Relaxed structures: TaNbP2

Films of TaNbP2 with (010) faces were cut to different thicknesses. Each has the bulk's composition, and bare surfaces. Indices refer to the conventional cell of the ordered crystal (Imm2). On the tetragonal axes of the simpler crystal in which Nb and Ta aren't told apart, (010) is of the type {100}. The in-plane lattice was held at the bulk's, and all atoms relaxed.

The (010) surface of TaNbP2 (Imm2), 5.0 Å film, relaxed in PBE:
12
Lattice="11.4364 0 0 0 3.3332 0 0 0 16.3482" pbc="T T F"
Nb 2.753 0 6.534
P 4.613 1.667 6.458
P 7.544 0 6.599
Ta 0.262 1.667 6.571
Ta 5.635 0 8.174
P 10.639 0 8.174
P 2.029 1.667 8.174
Nb 8.582 1.667 8.174
P 7.544 0 9.749
Nb 2.753 0 9.814
Ta 0.262 1.667 9.777
P 4.613 1.667 9.89

The (010) surface of TaNbP2 (Imm2), 6.7 Å film, relaxed in PBE:
16
Lattice="11.4364 0 0 0 3.3332 0 0 0 18.0223" pbc="T T F"
P 7.518 0 6.368
P 4.548 1.667 6.426
Ta 0.302 1.667 6.731
Nb 2.721 0 6.751
Nb 8.617 1.667 7.932
Ta 5.679 0 7.99
P 10.61 0 8.191
P 1.971 1.667 8.455
P 7.69 0 9.568
P 4.891 1.667 9.832
Ta 11.397 1.667 10.032
Nb 2.899 0 10.091
Ta 6.02 0 11.291
Nb 8.439 1.667 11.272
P 10.266 0 11.596
P 1.8 1.667 11.655

The (010) surface of TaNbP2 (Imm2), 8.4 Å film, relaxed in PBE:
20
Lattice="11.4364 0 0 0 3.3332 0 0 0 19.6964" pbc="T T F"
P 7.583 0 6.53
P 4.571 1.667 6.485
Nb 2.724 0 6.567
Ta 0.257 1.667 6.571
Ta 5.702 0 8.078
P 10.561 0 8.103
Nb 8.564 1.667 8.138
P 1.951 1.667 8.248
Nb 2.925 0 9.848
P 7.605 0 9.848
Ta -0.001 1.667 9.848
P 4.843 1.667 9.848
P 1.951 1.667 11.448
Ta 5.702 0 11.618
P 10.561 0 11.594
Nb 8.564 1.667 11.559
Nb 2.724 0 13.129
Ta 0.257 1.667 13.126
P 7.583 0 13.167
P 4.571 1.667 13.211

The (010) surface of TaNbP2 (Imm2), 10.0 Å film, relaxed in PBE:
24
Lattice="11.4364 0 0 0 3.3332 0 0 0 21.3705" pbc="T T F"
P 4.559 1.667 6.437
P 7.559 0 6.453
Nb 2.709 0 6.66
Ta 0.26 1.667 6.668
Ta 5.683 0 8.004
Nb 8.583 1.667 8.036
P 10.574 0 8.169
P 1.969 1.667 8.341
P 7.623 0 9.72
P 4.808 1.667 9.784
Ta 0.014 1.667 9.922
Nb 2.891 0 9.977
Ta 5.733 0 11.449
Nb 8.609 1.667 11.393
P 10.526 0 11.586
P 1.905 1.667 11.651
P 7.687 0 13.029
P 4.856 1.667 13.202
Nb 2.865 0 13.335
Ta 11.401 1.667 13.367
Ta 5.978 0 14.703
Nb 8.427 1.667 14.71
P 10.277 0 14.934
P 1.84 1.667 14.917
